Crystal record: GaPbO2 (P63/mmc)

This crystal was modelled from AuPbO2 (P63/mmc) by replacing Au by Ga.

How was it computed?
PBE: plane-wave DFT (VASP), gave the structure
MACE-MPA-0: machine-learned potential, relaxed for itself

Computing times, on virtual CPUs of a shared server
Method | k-points | One run
PBE (VASP) | 11×11×3 | 3.3 min on 1 CPU
TPSS (VASP) | 11×11×3 | 31 min on 1 CPU
MACE-MPA-0 | n/a | under 1 s on 1 CPU
One run is the wall time to compute the 8-atom cell from scratch, at fixed geometry with those k-points, plus any analysis of its bands, orbitals and charges, which differs between methods.

A machine-learned potential finds that this structure, once disturbed, distorts and gains at least 238 meV per atom. The density of states is a broadened average over interpolated bands, and can be 20% or more from the value at the Fermi level itself.

Where are the atoms?
The crystal is hexagonal (P63/mmc). Its primitive cell in POSCAR format:
GaPbO2
1.0
0 1.9344 -3.3505
0 1.9344 3.3505
12.5275 0 0
O Ga Pb
4 2 2
Direct
0.3333 0.6667 0.1064
0.6667 0.3333 0.6064
0.6667 0.3333 0.8936
0.3333 0.6667 0.3936
0.3333 0.6667 0.25
0.6667 0.3333 0.75
0 0 0.5
0 0 0

What does the calculation predict?
Property | Method and value
Formation energy (eV/atom) | PBE gives −0.885, MACE-MPA-0 gives −1.071
Volume per atom (Å³) | PBE gives 20.30, MACE-MPA-0 gives 19.37
Density of states at E_F (states/eV per atom) | PBE gives 0.46

It has no band gap in PBE.

What is known of its stability?
At 0 K, MACE-MPA-0 finds it unstable, with imaginary vibration at the zone centre (down to 102i cm⁻¹).